Magnetic moments of Li6MnO5 (I4mm)

The starting structure is that of Na6PbO5 (I4mm), with Pb replaced by Mn, and Na replaced by Li.

VASP relaxed the atoms and the lattice in PBE+U, with PBE PAW potentials (Li_sv, O, Mn_pv), a 520 eV cutoff, Gaussian smearing of 0.05 eV, U = 3.9 eV on Mn d and 6×6×6 k-points along the computed cell's own vectors. r2SCAN was run once at that geometry, with no U, from the same starting spins. The spins are collinear and spin–orbit coupling is left out, so no moment has an orbital part. An atom's moment is the part within a sphere round it, so the atoms' moments needn't add up to the cell's. In a test, such moments on V to Ni lay typically 0.2 to 0.4 μB from measured ordered moments. In a test, a search of spin orders like the one below ended with antiparallel spins for three in four known antiferromagnets, and with parallel ones for seven in eight ferromagnets.

Computing times, on virtual CPUs of a shared server
Method | k-points | Work | Runs | Total CPU time
PBE+U (VASP) | 6×6×6 | 1 cell of 12 atoms, relaxed | 6 | 46 min
r2SCAN (VASP) | 6×6×6 | 1 cell of 12 atoms, fixed geometry | 1 | 6.4 min
A total includes any relaxation, mostly from another method's geometry, and further runs for band edges, spin states, other properties or references, whose cells and meshes can differ.

The PBE+U formation energy is against the pure elements, each relaxed by the same method but with no U on Mn. It includes the fitted corrections of Wang et al. (2021) that the Materials Project uses: −0.687 eV for each O and −1.668 eV for each Mn. In a test on known compounds, such values lay typically 0.05 eV per atom from measured enthalpies, and over 0.18 in one case of ten. It doesn't show whether the crystal is stable against other compounds.

Property | Method and value
Net spin moment of the 12-atom cell | PBE+U gives 3.00 μB, r2SCAN gives 3.00 μB
Formation energy | PBE+U gives −2.083 eV/atom
Volume | PBE+U gives 8.72 Å³ per atom

In PBE+U the state given has parallel spins, and a gap at the computed k-points. Its spins started with sizes of 5 μB on Mn. The crystal was first relaxed from a start with parallel spins, and two other patterns of signs were then tried at that geometry. The first state is the one given. The nearest other had antiparallel spins that cancel, and lay 3 meV per atom of Mn above it. So small a difference leaves the true order open. The relaxation kept the symmetry of the atoms and their starting spins. Any distortions of under 0.02 Å were then averaged out.

The crystal is tetragonal, I4mm (No. 107), with a = 6.677 Å, c = 4.695 Å. These and the sites are of the conventional cell, and the computed one has 12 atoms.

Element | Site | Position | Spin moment in PBE+U (μB) | Spin moment in r2SCAN (μB)
Li | 8c | 0.2992, 0.2992, 0.0941 | 0.00 | 0.00
Li | 4b | 0, 1/2, 0.1989 | 0.00 | 0.00
O | 8d | 0, 0.2786, 0.9386 | −0.02 | 0.02
O | 2a | 0, 0, 0.4174 | −0.06 | 0.00
Mn | 2a | 0, 0, 0.0241 | 3.05 | 2.80